AgPbIrH6 (P3m1)

This crystal was built from KPbIrH6 (P3m1) by replacing K by Ag.

We optimised the atoms and lattice with plane-wave r2SCAN in our DFT code, keeping the symmetry. We then ran the hybrid HSE06 (our DFT code) on the result. For comparison we relaxed it with PBEsol (our DFT code).

Computing times, on virtual CPUs of a shared AMD EPYC server
Method | k-points | One run
r2SCAN (our DFT code) | 6×6×5 | 29 s on 1 CPU
PBEsol (our DFT code) | 6×6×5 | 21 s on 1 CPU
SCAN (GPAW) | 6×6×5 | not given
TASK (GPAW) | 6×6×5 | not given
HSE06 (our DFT code) | 3×3×3 | 28 s on 1 CPU
DD-r2SCANH (VASP) | 3×3×3 | not given
RPA@r2SCAN (VASP) | n/a | not given
HSE06+BSE (VASP) | 8×8×7 | not given
One run is the wall time to compute the 9-atom cell from scratch, at fixed geometry with those k-points, plus any analysis of its bands, orbitals and charges, which differs between methods. One run of DD-r2SCANH (VASP) leaves out the run for its permittivity. The time of a method with +BSE in its name includes its semilocal bands and screening, but not the run whose gap it borrows. The RPA's time for a cell covers about twenty starts of its program, on the primitive cell and several k-meshes, which count as one run.

An atom moved by 1.3 Å as the cell relaxed, so its bonds may not be those that it was built with. A machine-learned potential finds that this structure, once disturbed, distorts and gains at least 29 meV per atom. Spin-orbit coupling is left out of the properties listed below, though the crystal holds Ir and Pb.

data_AgPbIrH6
_symmetry_space_group_name_H-M 'P3m1'
_symmetry_Int_Tables_number 156
_cell_length_a 4.999
_cell_length_b 4.999
_cell_length_c 4.725
_cell_angle_alpha 90
_cell_angle_beta 90
_cell_angle_gamma 120
loop_
_atom_site_label
_atom_site_fract_x
_atom_site_fract_y
_atom_site_fract_z
H1 0.1817 0.3635 0.5281
H2 0.0365 0.5183 0.0848
Ag1 0 0 0.2394
Ir1 0.3333 0.6667 0.3049
Pb1 0.6667 0.3333 0.6065

Property | r2SCAN | HSE06 | PBEsol
Band gap (eV) | 1.87 | 2.47 | 1.39
Formation energy (eV/atom) | 0.061 | n/a | 0.052
Volume per atom (Å³) | 11.36 | n/a | 11.03
Harmonic-mean electron mass (m_e) | 0.676 | n/a | 0.628
Harmonic-mean hole mass (m_e) | 0.78 | n/a | 0.66
Mean electronic permittivity | 6.71 | n/a | 7.92

In r2SCAN the gap is indirect; the valence edge is mainly H s and Ag d. Excitons were added by the Bethe-Salpeter equation (HSE06+BSE, in VASP), on r2SCAN bands moved rigidly to the gap of HSE06. In tests, such excitons' binding energies lay 10 to 90% above those of published calculations. The ions are held still. In a polar crystal their screening weakens the real binding, at times severalfold if it is well under 1 eV. The equation's k-mesh and limited bands can put its refractive index 5% off, or 10% near the absorption edge. HSE06's gap is often 1 to 3 eV too narrow in a wide-gap crystal, and about 1 eV in a thin film, which puts the excitons too low by as much, and an index up to 15% too high. In HSE06+BSE, the lowest direct exciton's binding energy is 0.26 eV and the mean refractive index at 589 nm is 2.94. The binding energy counts from the smallest direct gap, and that exciton is dark or weak.

At 0 K, r2SCAN finds it unstable, with imaginary vibration at the zone centre (down to 216i cm⁻¹). In r2SCAN it is unstable against its elements. The RPA's numerical error is about 5 meV per atom in a crystal with a clear gap and 15 in one without, or at times three times that, so it doesn't resolve smaller differences. In RPA@r2SCAN (VASP), at the r2SCAN geometry, this crystal's formation energy from the elements is 0.162 eV/atom.